Relaxed structures: AsPTe3

One point defect at a time was put into a sheet of AsPTe3: P vacancy; Te-on-P antisite; Te vacancy (next to 3 P). The perfect cell has 30 atoms. Its lattice was held, and the atoms relaxed.

A sheet of AsPTe3, relaxed in PBE (GPAW):
30
Lattice="11.8736 0 0 0 9.9783 0 0 0 19.1433" pbc="T T F"
Te 0 2.694 6.577
Te 3.958 2.694 6.577
Te 7.916 2.694 6.577
As 1.979 4.123 7.801
As 5.937 4.123 7.801
As 9.895 4.123 7.801
Te 1.979 9.578 7.871
Te 5.937 9.578 7.871
Te 9.895 9.578 7.871
P 0 1.118 8.987
P 3.958 1.118 8.987
P 7.916 1.118 8.987
Te 0 6.502 9.029
Te 3.958 6.502 9.029
Te 7.916 6.502 9.029
Te 1.979 2.831 10.115
Te 5.937 2.831 10.115
Te 9.895 2.831 10.115
P 1.979 8.215 10.156
P 5.937 8.215 10.156
P 9.895 8.215 10.156
As 0 5.21 11.342
As 3.958 5.21 11.342
As 7.916 5.21 11.342
Te 0 9.734 11.272
Te 3.958 9.734 11.272
Te 7.916 9.734 11.272
Te 1.979 6.639 12.566
Te 5.937 6.639 12.566
Te 9.895 6.639 12.566

A sheet of AsPTe3, relaxed in LDA (SIESTA):
30
Lattice="11.777 0 0 0 9.7388 0 0 0 19.1433" pbc="T T F"
Te 0 2.65 6.62
Te 3.926 2.65 6.62
Te 7.851 2.65 6.62
As 1.963 4.115 7.841
As 5.888 4.115 7.841
As 9.814 4.115 7.841
Te 1.963 9.34 7.843
Te 5.888 9.34 7.843
Te 9.814 9.34 7.843
P 0 1.111 8.968
P 3.926 1.111 8.968
P 7.851 1.111 8.968
Te 0 6.332 8.989
Te 3.926 6.332 8.989
Te 7.851 6.332 8.989
Te 1.963 2.777 10.154
Te 5.888 2.777 10.154
Te 9.814 2.777 10.154
P 1.963 7.998 10.176
P 5.888 7.998 10.176
P 9.814 7.998 10.176
As 0 4.994 11.302
As 3.926 4.994 11.302
As 7.851 4.994 11.302
Te 0 9.507 11.301
Te 3.926 9.507 11.301
Te 7.851 9.507 11.301
Te 1.963 6.459 12.523
Te 5.888 6.459 12.523
Te 9.814 6.459 12.523

A neutral P vacancy in a sheet of AsPTe3, 30-atom cell, relaxed in PBE (GPAW):
29
Lattice="11.8736 0 0 0 9.9783 0 0 0 19.1433" pbc="T T F"
Te 0.013 2.715 6.573
Te 3.945 2.715 6.573
Te 7.916 2.886 6.571
As 1.979 4.045 7.835
As 5.892 4.201 7.849
As 9.94 4.201 7.849
Te 5.885 9.536 7.773
Te 9.947 9.536 7.773
Te 1.979 9.576 7.827
P 7.916 1.095 8.876
P 0.068 1.01 8.951
P 3.89 1.01 8.951
Te 7.916 6.395 8.968
Te 0.216 6.63 9.115
Te 3.742 6.63 9.115
Te 5.97 2.773 10.097
Te 9.862 2.773 10.097
P 5.862 8.237 10.088
P 9.969 8.237 10.088
Te 1.979 2.663 10.157
Te 7.916 9.696 11.161
As 7.916 5.217 11.307
Te 4.166 9.8 11.283
Te 11.665 9.8 11.283
As 0.056 5.28 11.424
As 3.902 5.28 11.424
Te 5.902 6.725 12.521
Te 9.929 6.725 12.521
Te 1.979 6.34 12.932

A neutral P vacancy in a sheet of AsPTe3, 30-atom cell, relaxed in LDA (SIESTA):
29
Lattice="11.777 0 0 0 9.7388 0 0 0 19.1433" pbc="T T F"
Te 0.003 2.65 6.637
Te 3.923 2.65 6.637
Te 7.851 2.801 6.664
Te 1.963 9.331 7.787
Te 5.876 9.334 7.778
Te 9.826 9.334 7.778
As 1.963 4.047 7.873
As 5.809 4.174 7.931
As 9.893 4.174 7.931
P 0.064 1.014 8.944
P 3.862 1.014 8.944
P 7.851 1.127 8.911
Te 7.851 6.292 8.951
Te 0.137 6.441 9.005
Te 3.789 6.441 9.005
P 5.849 8.014 10.122
P 9.854 8.014 10.122
Te 1.963 2.64 10.191
Te 5.868 2.716 10.186
Te 9.834 2.716 10.186
Te 7.851 9.466 11.244
As 7.851 4.987 11.257
As 0.071 5.083 11.33
As 3.855 5.083 11.33
Te 4.018 9.493 11.275
Te 11.684 9.493 11.275
Te 5.847 6.512 12.47
Te 9.855 6.512 12.47
Te 1.963 6.294 12.747

A neutral Te-on-P antisite in a sheet of AsPTe3, 30-atom cell, relaxed in PBE (GPAW):
30
Lattice="11.8736 0 0 0 9.9783 0 0 0 19.1433" pbc="T T F"
Te 7.916 2.546 6.484
Te 0.047 2.655 6.575
Te 3.911 2.655 6.575
As 5.974 4.05 7.632
As 9.857 4.05 7.632
As 1.979 4.133 7.812
Te 1.979 9.728 7.752
Te 5.912 9.557 7.863
Te 9.919 9.557 7.863
P 7.916 1.098 8.883
P 4.022 1.18 8.976
P 11.809 1.18 8.976
Te 4.083 6.35 9.058
Te 11.748 6.35 9.058
Te 7.916 6.531 9.093
Te 5.986 2.857 9.99
Te 9.845 2.857 9.99
Te 1.979 2.862 10.12
Te 1.979 8.246 10.23
P 6.001 8.254 10.183
P 9.831 8.254 10.183
Te 7.916 9.778 11.255
Te 4.164 9.915 11.35
Te 11.667 9.915 11.35
As 4.037 5.151 11.427
As 11.794 5.151 11.427
As 7.916 5.31 11.451
Te 5.918 6.689 12.617
Te 9.913 6.689 12.617
Te 1.979 6.386 12.729

A neutral Te-on-P antisite in a sheet of AsPTe3, 30-atom cell, relaxed in LDA (SIESTA):
30
Lattice="11.777 0 0 0 9.7388 0 0 0 19.1433" pbc="T T F"
Te 7.851 2.523 6.519
Te 0.046 2.623 6.615
Te 3.879 2.623 6.615
As 5.931 4.053 7.682
As 9.772 4.053 7.682
Te 1.963 9.487 7.735
Te 5.857 9.318 7.833
Te 9.845 9.318 7.833
As 1.963 4.117 7.871
P 7.851 1.077 8.874
P 3.987 1.165 8.963
P 11.716 1.165 8.963
Te 4.045 6.206 9.011
Te 11.657 6.206 9.011
Te 7.851 6.338 9.032
Te 5.946 2.815 10.037
Te 9.756 2.815 10.037
Te 1.963 2.792 10.173
P 5.942 8.022 10.194
P 9.76 8.022 10.194
Te 1.963 8.049 10.276
Te 7.851 9.548 11.286
As 3.991 4.936 11.365
As 11.711 4.936 11.365
As 7.851 5.085 11.388
Te 4.161 9.682 11.385
Te 11.542 9.682 11.385
Te 5.863 6.501 12.558
Te 9.839 6.501 12.558
Te 1.963 6.195 12.711

A neutral Te vacancy (next to 3 P) in a sheet of AsPTe3, 30-atom cell, relaxed in PBE (GPAW) (doubtful: the k-mesh, or the interpolation on it, may be too coarse):
29
Lattice="11.8736 0 0 0 9.9783 0 0 0 19.1433" pbc="T T F"
Te 7.916 2.744 6.524
Te 0.008 2.705 6.574
Te 3.95 2.705 6.574
As 5.943 4.15 7.734
As 9.889 4.15 7.734
As 1.979 4.091 7.798
Te 5.876 9.568 7.928
Te 9.955 9.568 7.928
P 7.916 1.024 9.006
Te 3.984 6.53 9.023
Te 7.916 6.536 9
Te 11.847 6.53 9.023
P 4.058 1.092 9.097
P 11.773 1.092 9.097
Te 5.922 2.868 10.083
Te 9.91 2.868 10.083
Te 1.979 2.925 10.175
P 5.943 8.151 10.197
P 9.889 8.151 10.197
P 1.979 8.292 10.357
As 4.021 5.109 11.222
As 11.81 5.109 11.222
As 7.916 5.182 11.28
Te 7.916 9.741 11.276
Te 4.051 9.744 11.354
Te 11.781 9.744 11.354
Te 1.979 6.816 12.388
Te 5.946 6.593 12.529
Te 9.886 6.593 12.529

A neutral Te vacancy (next to 3 P) in a sheet of AsPTe3, 30-atom cell, relaxed in LDA (SIESTA):
29
Lattice="11.777 0 0 0 9.7388 0 0 0 19.1433" pbc="T T F"
Te 7.851 2.647 6.597
Te 0.041 2.621 6.674
Te 3.884 2.621 6.674
As 5.878 4.108 7.804
As 9.824 4.108 7.804
As 1.963 4.101 7.897
Te 5.861 9.335 7.879
Te 9.842 9.335 7.879
P 7.851 1.045 8.934
P 0.051 1.073 9.043
P 3.875 1.073 9.043
Te 7.851 6.333 8.965
Te 3.931 6.393 8.954
Te 11.772 6.393 8.954
Te 5.837 2.764 10.122
Te 9.865 2.764 10.122
Te 1.963 2.746 10.22
P 5.904 7.973 10.184
P 9.799 7.973 10.184
P 1.963 8.221 10.244
As 7.851 4.905 11.217
As 3.933 5.012 11.22
As 11.77 5.012 11.22
Te 7.851 9.502 11.296
Te 3.995 9.524 11.4
Te 11.708 9.524 11.4
Te 1.963 6.643 12.35
Te 5.894 6.387 12.5
Te 9.808 6.387 12.5
